Computed properties of HfZrMoCu (F-43m)

This crystal was modelled from HfZrMoIr (F-43m) by replacing Ir by Cu.

How was it computed?
The geometry is from r2SCAN (500 eV cutoff) under symmetry constraints. Values from the hybrid HSE06 follow a separate relaxation.

Computing times, on virtual CPUs of a shared AMD EPYC server
Method | k-points | One run
r2SCAN | 10×10×10 | 33 s on 1 CPU
r2SCAN+rVV10 | 10×10×10 | 28 s on 1 CPU
HSE06 | 8×8×8 | 52 s on 4 CPUs
One run is the wall time to compute the 4-atom cell from scratch, at fixed geometry with those k-points, plus any analysis of its bands, orbitals and charges, which differs between methods.

The plasma energy is the unscreened one, from the bands' slopes on the Fermi surface, which was sampled on a fine grid of its own, and not on the k-mesh. It is not the plasmon's energy, which is shifted by transitions between bands. Among metals that have been measured, Drude fits to optical data mostly come within 10% of such values for simple and noble metals. They are up to about 40% lower for transition metals and their compounds, and lower still for strongly correlated ones. Spin-orbit coupling can matter with Hf: in tests on metals with 5d elements, it lowered the plasma energy by 5% typically and 17% at most. The resistivity is only the part that phonons cause in a perfect, ordered crystal, by the Boltzmann equation with harmonic phonons and no thermal expansion. In tests, half of 74 compounds measured 1.1 to 2 times r2SCAN's value, or 1.2 to 2.1 times PBEsol's, in part from their defects. A quarter measured more, carbides often several times as much, and a few about a third less than was computed. Spin-orbit coupling is left out, and can matter with Hf: in tests with Ta, W, Re, Ir and Pt, leaving it out put the resistivity 4 to 36% low. HSE06 tends to make a metal's bands too wide and its moments too large, so a GGA is often nearer to measurement.

Where are the atoms?
The crystal is cubic (F-43m). Its primitive cell in extended XYZ format, in Å:
4
Lattice="0 3.2812 3.2812 3.2812 0 3.2812 3.2812 3.2812 0" pbc="T T T"
Zr 3.281 3.281 3.281
Mo 4.922 4.922 4.922
Hf 0 0 0
Cu 1.641 1.641 1.641

What does the calculation predict?
Property | r2SCAN | HSE06
Formation energy (eV/atom) | −0.080 | −0.034
Volume per atom (Å³) | 17.66 | 17.74
Resistivity from phonons at 300 K (mean over directions), in μΩ cm | 18.9 | n/a
Drude plasma energy (mean over directions), in eV | 4.70 | n/a

It has no band gap in r2SCAN. It has none in HSE06 either.

What is known of its stability?
At 0 K, r2SCAN finds no imaginary vibration in a supercell of 256 atoms.